Crystal record: CBrAs (R3m)

This crystal was modelled from CIN (R3m) by replacing I by Br, then replacing N by As.

How was it computed?
The geometry is from HSE06+D3 (VASP, 520 eV cutoff) under symmetry constraints. Single-point runs followed with RPA@r2SCAN (VASP). Values from r2SCAN+D3(BJ) (our DFT code) follow a separate relaxation.

Computing times, on virtual CPUs of a shared AMD EPYC server
Method | k-points | One run
HSE06+D3 (VASP) | 5×5×5 | not given
r2SCAN+D3(BJ) (our DFT code) | 7×7×7 | 31 s on 1 CPU
MS-B86bl (VASP) | 7×7×7 | not given
r2SCAN+rVV10 (VASP) | 7×7×7 | not given
r2SCANh (VASP) | 4×4×4 | not given
RPA@r2SCAN (VASP) | n/a | not given
HSE06+BSE (VASP) | 9×9×9 | not given
One run is the wall time to compute the 3-atom cell from scratch, at fixed geometry with those k-points, plus any analysis of its bands, orbitals and charges, which differs between methods. Semilocal runs correct the energies, forces and stresses of HSE06+D3 (VASP) for a coarse k-mesh, and a single run's time leaves them out. The time of a method with +BSE in its name includes its semilocal bands and screening, but not the run whose gap it borrows. The RPA's time for a cell covers about twenty starts of its program, on the primitive cell and several k-meshes, which count as one run.

A machine-learned potential finds that this structure, once disturbed, distorts and gains at least 14 meV per atom. The formation energy's elemental references include the Br2 molecule and diamond-cubic C. The RPA's numerical error is about 5 meV per atom in a crystal with a clear gap and 15 in one without, or at times three times that, so it doesn't resolve smaller differences. HSE06+D3 (VASP): In tests on layered crystals, this functional mostly had a layer's own lattice within 1%, but put the layers 2 to 3% too far apart.

What does the calculation predict?
Property | HSE06+D3 | r2SCAN+D3(BJ) | RPA@r2SCAN
Band gap (eV) | 3.99 | 3.07 | n/a
Formation energy (eV/atom) | n/a | 0.947 | 0.945
Volume per atom (Å³) | 33.76 | 29.79 | n/a
Harmonic-mean electron mass (m_e) | 1.159 | n/a | n/a
Harmonic-mean hole mass (m_e) | 1.33 | 1.07 | n/a

In HSE06+D3 the gap is indirect. LDA in the program VASP disagrees on the volume per atom, giving 25.12 Å³. Excitons were added by the Bethe-Salpeter equation (HSE06+BSE, in VASP), on r2SCAN bands moved rigidly to the gap of HSE06+D3. In tests, such excitons' binding energies lay 10 to 90% above those of published calculations. The ions are held still. In a polar crystal their screening weakens the real binding, at times severalfold if it is well under 1 eV. HSE06's gap is often 1 to 3 eV too narrow in a wide-gap crystal, and about 1 eV in a thin film, which puts the excitons too low by as much, and an index up to 15% too high. In HSE06+BSE, the lowest direct exciton's binding energy is 2.66 eV and the lowest bright exciton's energy is 3.31 eV. The binding energy counts from the smallest direct gap, and that exciton is dark or weak. The cohesive energies that follow leave out zero-point motion and spin-orbit coupling. Auxiliary-field quantum Monte Carlo (AFQMC, in our DFT code with VASP) gives a cohesive energy of 2.96 ± 0.05 eV/atom at the HSE06+D3 geometry, while PBEsol gives 3.28, r2SCAN gives 2.89, Hartree-Fock gives 1.11 and the RPA on Hartree-Fock's orbitals gives 2.46.

What is known of its stability?
At 0 K, rVV10 in our DFT code finds almost no stiffness against one strain. In r2SCAN+D3(BJ) it is unstable against its elements.

Where are the atoms?
{"space_group": "R3m (No. 160, hexagonal axes)", "abc_angstrom": [6.983, 6.983, 7.195], "angles": [90, 90, 120], "sites": [["C", "3a", 0, 0, 0.7008], ["As", "3a", 0, 0, 0.4707], ["Br", "3a", 0, 0, 0.9485]]}